Relaxed structures: As2Se3

In As2Se3, every Se atom was replaced by S or Te. Each began in the structure of As2Se3, and the atoms and the lattice relaxed within its symmetry.

As2Se3 (C2/m), relaxed in r2SCAN+D4 (VASP):
{"group": "C2/m", "cell": {"a": 13.712, "b": 3.733, "c": 9.509, "beta": 94.75}, "sites": [["As", "4i", 0.1161, 0.5, 0.4329], ["As", "4i", 0.2047, 0, 0.1378], ["Se", "4i", 0.0344, 0, 0.2892], ["Se", "4i", 0.1314, 0.5, 0.9665], ["Se", "4i", 0.2271, 0, 0.6656]]}

As2Se3 (C2/m), relaxed in PBE+D4 (CP2K):
{"group": "C2/m", "cell": {"a": 13.249, "b": 3.763, "c": 9.307, "beta": 96.32}, "sites": [["As", "4i", 0.1158, 0.5, 0.4449], ["As", "4i", 0.1998, 0, 0.1389], ["Se", "4i", 0.0307, 0, 0.2867], ["Se", "4i", 0.1245, 0.5, 0.9638], ["Se", "4i", 0.2201, 0, 0.6594]]}

As2Te3 (C2/m), relaxed in r2SCAN+D4 (VASP):
{"group": "C2/m", "cell": {"a": 14.656, "b": 4.023, "c": 10.0, "beta": 94.88}, "sites": [["As", "4i", 0.1185, 0.5, 0.4384], ["As", "4i", 0.2051, 0, 0.1413], ["Te", "4i", 0.0357, 0, 0.2876], ["Te", "4i", 0.1287, 0.5, 0.9678], ["Te", "4i", 0.2213, 0, 0.664]]}

As2Te3 (C2/m), relaxed in PBE+D4 (CP2K):
{"group": "C2/m", "cell": {"a": 14.143, "b": 4.053, "c": 9.794, "beta": 96.3}, "sites": [["As", "4i", 0.1147, 0.5, 0.4497], ["As", "4i", 0.1995, 0, 0.1412], ["Te", "4i", 0.028, 0, 0.2855], ["Te", "4i", 0.122, 0.5, 0.961], ["Te", "4i", 0.2178, 0, 0.6591]]}
